Relaxed structures: MnCo4Ge6

In MnCo4Ge6, one Ge atom in 18 (4-fold site) was replaced by Ga or Sn. All runs used one cell of 33 atoms, in which the atoms and the lattice relaxed.

Ga substituting for Ge (4-fold site) in MnCo4Ge6 (I-42m), 1 in 18, spin-polarized, relaxed in r2SCAN:
{"group": "I222", "cell": {"a": 6.069, "b": 6.096, "c": 25.696}, "sites": [["Co", "8k", 0.1771, 0.1769, 0.8591], ["Co", "8k", 0.1808, 0.1753, 0.5263], ["Co", "8k", 0.1875, 0.1878, 0.1922], ["Ga", "2b", 0, 0.5, 0.5], ["Ge", "2d", 0, 0.5, 0], ["Ge", "4j", 0, 0.5, 0.1667], ["Ge", "4j", 0, 0.5, 0.3328], ["Ge", "8k", 0.1579, 0.1574, 0.7636], ["Ge", "8k", 0.165, 0.1724, 0.4312], ["Ge", "8k", 0.1672, 0.1664, 0.0968], ["Mn", "2a", 0, 0, 0], ["Mn", "4i", 0, 0, 0.3352]]}

Ga substituting for Ge (4-fold site) in MnCo4Ge6 (I-42m), 1 in 18, spin-polarized, relaxed in PBEsol:
{"group": "I222", "cell": {"a": 6.034, "b": 6.059, "c": 25.607}, "sites": [["Co", "8k", 0.1795, 0.1793, 0.8585], ["Co", "8k", 0.181, 0.1758, 0.5258], ["Co", "8k", 0.1842, 0.1846, 0.1918], ["Ga", "2b", 0, 0.5, 0.5], ["Ge", "2d", 0, 0.5, 0], ["Ge", "4j", 0, 0.5, 0.1664], ["Ge", "4j", 0, 0.5, 0.3332], ["Ge", "8k", 0.1601, 0.1597, 0.7627], ["Ge", "8k", 0.1632, 0.1705, 0.4302], ["Ge", "8k", 0.1643, 0.1636, 0.0957], ["Mn", "2a", 0, 0, 0], ["Mn", "4i", 0, 0, 0.3345]]}

Sn substituting for Ge (4-fold site) in MnCo4Ge6 (I-42m), 1 in 18, spin-polarized, relaxed in r2SCAN:
{"group": "I222", "cell": {"a": 6.1, "b": 6.168, "c": 25.7}, "sites": [["Co", "8k", 0.1799, 0.179, 0.8587], ["Co", "8k", 0.1851, 0.1705, 0.5274], ["Co", "8k", 0.1862, 0.187, 0.1925], ["Ge", "2d", 0, 0.5, 0], ["Ge", "4j", 0, 0.5, 0.1676], ["Ge", "4j", 0, 0.5, 0.3328], ["Ge", "8k", 0.1594, 0.1577, 0.7639], ["Ge", "8k", 0.1631, 0.1661, 0.0978], ["Ge", "8k", 0.1658, 0.1615, 0.4295], ["Mn", "2a", 0, 0, 0], ["Mn", "4i", 0, 0, 0.3329], ["Sn", "2b", 0, 0.5, 0.5]]}

Sn substituting for Ge (4-fold site) in MnCo4Ge6 (I-42m), 1 in 18, spin-polarized, relaxed in PBEsol:
{"group": "I222", "cell": {"a": 6.061, "b": 6.135, "c": 25.575}, "sites": [["Co", "8k", 0.1796, 0.1787, 0.8579], ["Co", "8k", 0.1834, 0.1692, 0.5268], ["Co", "8k", 0.1851, 0.1857, 0.1918], ["Ge", "2d", 0, 0.5, 0], ["Ge", "4j", 0, 0.5, 0.1676], ["Ge", "4j", 0, 0.5, 0.3328], ["Ge", "8k", 0.1585, 0.1567, 0.7625], ["Ge", "8k", 0.1606, 0.1635, 0.0962], ["Ge", "8k", 0.1634, 0.1594, 0.4277], ["Mn", "2a", 0, 0, 0], ["Mn", "4i", 0, 0, 0.3324], ["Sn", "2b", 0, 0.5, 0.5]]}
